Relaxed structures: ZnSnBi2

A uniaxial stress strained ZnSnBi2 along [001]. Positive strain is tensile. The atoms and the rest of the lattice relaxed, so that the only stress is the imposed one.

ZnSnBi2 (I-42d), relaxed in r2SCAN+SOC (our DFT code):
{"group": "I-42d", "cell": {"a": 6.528, "c": 13.166}, "sites": [["Bi", "8d", 0.2215, 0.75, 0.125], ["Sn", "4b", 0, 0, 0.5], ["Zn", "4a", 0, 0, 0]]}

ZnSnBi2 (I-42d), relaxed in HISS (our DFT code):
{"group": "I-42d", "cell": {"a": 6.473, "c": 13.017}, "sites": [["Bi", "8d", 0.2268, 0.75, 0.125], ["Sn", "4b", 0, 0, 0.5], ["Zn", "4a", 0, 0, 0]]}

ZnSnBi2 (I-42d), relaxed in HSE06 (our DFT code):
{"group": "I-42d", "cell": {"a": 6.517, "c": 13.117}, "sites": [["Bi", "8d", 0.2264, 0.75, 0.125], ["Sn", "4b", 0, 0, 0.5], ["Zn", "4a", 0, 0, 0]]}

ZnSnBi2 (I-42d), relaxed in LDA (CP2K):
{"group": "I-42d", "cell": {"a": 6.388, "c": 12.854}, "sites": [["Bi", "8d", 0.223, 0.75, 0.125], ["Sn", "4b", 0, 0, 0.5], ["Zn", "4a", 0, 0, 0]]}

ZnSnBi2 (I-42d), -1.5% uniaxial strain along [001], relaxed in r2SCAN (our DFT code):
{"group": "I-42d", "cell": {"a": 6.54, "c": 12.926}, "sites": [["Bi", "8d", 0.2231, 0.75, 0.125], ["Sn", "4b", 0, 0, 0.5], ["Zn", "4a", 0, 0, 0]]}

ZnSnBi2 (I-42d), -1.5% uniaxial strain along [001], relaxed in PBEsol (our DFT code):
{"group": "I-42d", "cell": {"a": 6.504, "c": 12.861}, "sites": [["Bi", "8d", 0.2217, 0.75, 0.125], ["Sn", "4b", 0, 0, 0.5], ["Zn", "4a", 0, 0, 0]]}

ZnSnBi2 (I-42d), -1.5% uniaxial strain along [001], relaxed in r2SCAN+SOC (our DFT code):
{"group": "I-42d", "cell": {"a": 6.564, "c": 12.969}, "sites": [["Bi", "8d", 0.2219, 0.75, 0.125], ["Sn", "4b", 0, 0, 0.5], ["Zn", "4a", 0, 0, 0]]}

ZnSnBi2 (I-42d), -1.5% uniaxial strain along [001], relaxed in HISS (our DFT code):
{"group": "I-42d", "cell": {"a": 6.507, "c": 12.822}, "sites": [["Bi", "8d", 0.2272, 0.75, 0.125], ["Sn", "4b", 0, 0, 0.5], ["Zn", "4a", 0, 0, 0]]}

ZnSnBi2 (I-42d), -1.5% uniaxial strain along [001], relaxed in HSE06 (our DFT code):
{"group": "I-42d", "cell": {"a": 6.55, "c": 12.924}, "sites": [["Bi", "8d", 0.2269, 0.75, 0.125], ["Sn", "4b", 0, 0, 0.5], ["Zn", "4a", 0, 0, 0]]}

ZnSnBi2 (I-42d), -1.5% uniaxial strain along [001], relaxed in LDA (CP2K):
{"group": "I-42d", "cell": {"a": 6.423, "c": 12.661}, "sites": [["Bi", "8d", 0.2235, 0.75, 0.125], ["Sn", "4b", 0, 0, 0.5], ["Zn", "4a", 0, 0, 0]]}

ZnSnBi2 (I-42d), -0.75% uniaxial strain along [001], relaxed in r2SCAN (our DFT code):
{"group": "I-42d", "cell": {"a": 6.522, "c": 13.025}, "sites": [["Bi", "8d", 0.2228, 0.75, 0.125], ["Sn", "4b", 0, 0, 0.5], ["Zn", "4a", 0, 0, 0]]}

ZnSnBi2 (I-42d), -0.75% uniaxial strain along [001], relaxed in PBEsol (our DFT code):
{"group": "I-42d", "cell": {"a": 6.485, "c": 12.959}, "sites": [["Bi", "8d", 0.2215, 0.75, 0.125], ["Sn", "4b", 0, 0, 0.5], ["Zn", "4a", 0, 0, 0]]}

ZnSnBi2 (I-42d), -0.75% uniaxial strain along [001], relaxed in r2SCAN+SOC (our DFT code):
{"group": "I-42d", "cell": {"a": 6.546, "c": 13.068}, "sites": [["Bi", "8d", 0.2217, 0.75, 0.125], ["Sn", "4b", 0, 0, 0.5], ["Zn", "4a", 0, 0, 0]]}

ZnSnBi2 (I-42d), -0.75% uniaxial strain along [001], relaxed in HISS (our DFT code):
{"group": "I-42d", "cell": {"a": 6.489, "c": 12.92}, "sites": [["Bi", "8d", 0.227, 0.75, 0.125], ["Sn", "4b", 0, 0, 0.5], ["Zn", "4a", 0, 0, 0]]}

ZnSnBi2 (I-42d), -0.75% uniaxial strain along [001], relaxed in HSE06 (our DFT code):
{"group": "I-42d", "cell": {"a": 6.533, "c": 13.023}, "sites": [["Bi", "8d", 0.2266, 0.75, 0.125], ["Sn", "4b", 0, 0, 0.5], ["Zn", "4a", 0, 0, 0]]}

ZnSnBi2 (I-42d), -0.75% uniaxial strain along [001], relaxed in LDA (CP2K):
{"group": "I-42d", "cell": {"a": 6.405, "c": 12.757}, "sites": [["Bi", "8d", 0.2232, 0.75, 0.125], ["Sn", "4b", 0, 0, 0.5], ["Zn", "4a", 0, 0, 0]]}

ZnSnBi2 (I-42d), +0.75% uniaxial strain along [001], relaxed in r2SCAN (our DFT code):
{"group": "I-42d", "cell": {"a": 6.487, "c": 13.221}, "sites": [["Bi", "8d", 0.2223, 0.75, 0.125], ["Sn", "4b", 0, 0, 0.5], ["Zn", "4a", 0, 0, 0]]}

ZnSnBi2 (I-42d), +0.75% uniaxial strain along [001], relaxed in PBEsol (our DFT code):
{"group": "I-42d", "cell": {"a": 6.448, "c": 13.154}, "sites": [["Bi", "8d", 0.2209, 0.75, 0.125], ["Sn", "4b", 0, 0, 0.5], ["Zn", "4a", 0, 0, 0]]}

ZnSnBi2 (I-42d), +0.75% uniaxial strain along [001], relaxed in r2SCAN+SOC (our DFT code):
{"group": "I-42d", "cell": {"a": 6.511, "c": 13.266}, "sites": [["Bi", "8d", 0.2213, 0.75, 0.125], ["Sn", "4b", 0, 0, 0.5], ["Zn", "4a", 0, 0, 0]]}

ZnSnBi2 (I-42d), +0.75% uniaxial strain along [001], relaxed in HISS (our DFT code):
{"group": "I-42d", "cell": {"a": 6.456, "c": 13.115}, "sites": [["Bi", "8d", 0.2266, 0.75, 0.125], ["Sn", "4b", 0, 0, 0.5], ["Zn", "4a", 0, 0, 0]]}

ZnSnBi2 (I-42d), +0.75% uniaxial strain along [001], relaxed in HSE06 (our DFT code):
{"group": "I-42d", "cell": {"a": 6.499, "c": 13.22}, "sites": [["Bi", "8d", 0.2262, 0.75, 0.125], ["Sn", "4b", 0, 0, 0.5], ["Zn", "4a", 0, 0, 0]]}

ZnSnBi2 (I-42d), +0.75% uniaxial strain along [001], relaxed in LDA (CP2K):
{"group": "I-42d", "cell": {"a": 6.371, "c": 12.95}, "sites": [["Bi", "8d", 0.2227, 0.75, 0.125], ["Sn", "4b", 0, 0, 0.5], ["Zn", "4a", 0, 0, 0]]}

ZnSnBi2 (I-42d), +1.5% uniaxial strain along [001], relaxed in r2SCAN (our DFT code):
{"group": "I-42d", "cell": {"a": 6.47, "c": 13.32}, "sites": [["Bi", "8d", 0.2221, 0.75, 0.125], ["Sn", "4b", 0, 0, 0.5], ["Zn", "4a", 0, 0, 0]]}

ZnSnBi2 (I-42d), +1.5% uniaxial strain along [001], relaxed in PBEsol (our DFT code):
{"group": "I-42d", "cell": {"a": 6.43, "c": 13.252}, "sites": [["Bi", "8d", 0.2207, 0.75, 0.125], ["Sn", "4b", 0, 0, 0.5], ["Zn", "4a", 0, 0, 0]]}

ZnSnBi2 (I-42d), +1.5% uniaxial strain along [001], relaxed in r2SCAN+SOC (our DFT code):
{"group": "I-42d", "cell": {"a": 6.494, "c": 13.364}, "sites": [["Bi", "8d", 0.2211, 0.75, 0.125], ["Sn", "4b", 0, 0, 0.5], ["Zn", "4a", 0, 0, 0]]}

ZnSnBi2 (I-42d), +1.5% uniaxial strain along [001], relaxed in HISS (our DFT code):
{"group": "I-42d", "cell": {"a": 6.44, "c": 13.213}, "sites": [["Bi", "8d", 0.2264, 0.75, 0.125], ["Sn", "4b", 0, 0, 0.5], ["Zn", "4a", 0, 0, 0]]}

ZnSnBi2 (I-42d), +1.5% uniaxial strain along [001], relaxed in HSE06 (our DFT code):
{"group": "I-42d", "cell": {"a": 6.482, "c": 13.318}, "sites": [["Bi", "8d", 0.2259, 0.75, 0.125], ["Sn", "4b", 0, 0, 0.5], ["Zn", "4a", 0, 0, 0]]}

ZnSnBi2 (I-42d), +1.5% uniaxial strain along [001], relaxed in LDA (CP2K):
{"group": "I-42d", "cell": {"a": 6.354, "c": 13.047}, "sites": [["Bi", "8d", 0.2225, 0.75, 0.125], ["Sn", "4b", 0, 0, 0.5], ["Zn", "4a", 0, 0, 0]]}

ZnSnBi2 (I-42d), +1.5% uniaxial strain along [001], other dimensions held, relaxed in r2SCAN (our DFT code):
{"group": "I-42d", "cell": {"a": 6.504, "c": 13.32}, "sites": [["Bi", "8d", 0.2226, 0.75, 0.125], ["Sn", "4b", 0, 0, 0.5], ["Zn", "4a", 0, 0, 0]]}

ZnSnBi2 (I-42d), +1.5% uniaxial strain along [001], other dimensions held, relaxed in PBEsol (our DFT code):
{"group": "I-42d", "cell": {"a": 6.467, "c": 13.252}, "sites": [["Bi", "8d", 0.2213, 0.75, 0.125], ["Sn", "4b", 0, 0, 0.5], ["Zn", "4a", 0, 0, 0]]}

ZnSnBi2 (I-42d), +1.5% uniaxial strain along [001], other dimensions held, relaxed in r2SCAN+SOC (our DFT code):
{"group": "I-42d", "cell": {"a": 6.528, "c": 13.364}, "sites": [["Bi", "8d", 0.2216, 0.75, 0.125], ["Sn", "4b", 0, 0, 0.5], ["Zn", "4a", 0, 0, 0]]}

ZnSnBi2 (I-42d), +1.5% uniaxial strain along [001], other dimensions held, relaxed in HISS (our DFT code):
{"group": "I-42d", "cell": {"a": 6.473, "c": 13.213}, "sites": [["Bi", "8d", 0.2269, 0.75, 0.125], ["Sn", "4b", 0, 0, 0.5], ["Zn", "4a", 0, 0, 0]]}

ZnSnBi2 (I-42d), +1.5% uniaxial strain along [001], other dimensions held, relaxed in HSE06 (our DFT code):
{"group": "I-42d", "cell": {"a": 6.516, "c": 13.318}, "sites": [["Bi", "8d", 0.2265, 0.75, 0.125], ["Sn", "4b", 0, 0, 0.5], ["Zn", "4a", 0, 0, 0]]}

ZnSnBi2 (I-42d), +1.5% uniaxial strain along [001], other dimensions held, relaxed in LDA (CP2K):
{"group": "I-42d", "cell": {"a": 6.388, "c": 13.047}, "sites": [["Bi", "8d", 0.2229, 0.75, 0.125], ["Sn", "4b", 0, 0, 0.5], ["Zn", "4a", 0, 0, 0]]}
